Relaxed structures: BiFeO3

The crystal structure of BiFeO3 was changed from Pnma to R-3m or R3c. The composition was held, and the atoms and the lattice relaxed within each structure's symmetry.

BiFeO3 (Pnma), spin-polarized, relaxed in PBE (VASP):
{"group": "Pnma", "cell": {"a": 5.734, "b": 7.747, "c": 5.436}, "sites": [["Bi", "4c", 0.0633, 0.25, 0.011], ["Fe", "4b", 0, 0, 0.5], ["O", "4c", 0.0209, 0.75, 0.4116], ["O", "8d", 0.1919, 0.5434, 0.7936]]}

BiFeO3 (Pm-3m), spin-polarized, unstable to distortion according to a learned potential, relaxed in PBE (VASP):
{"group": "Pm-3m", "cell": {"a": 3.858}, "sites": [["Bi", "1a", 0, 0, 0], ["Fe", "1b", 0.5, 0.5, 0.5], ["O", "3c", 0, 0.5, 0.5]]}
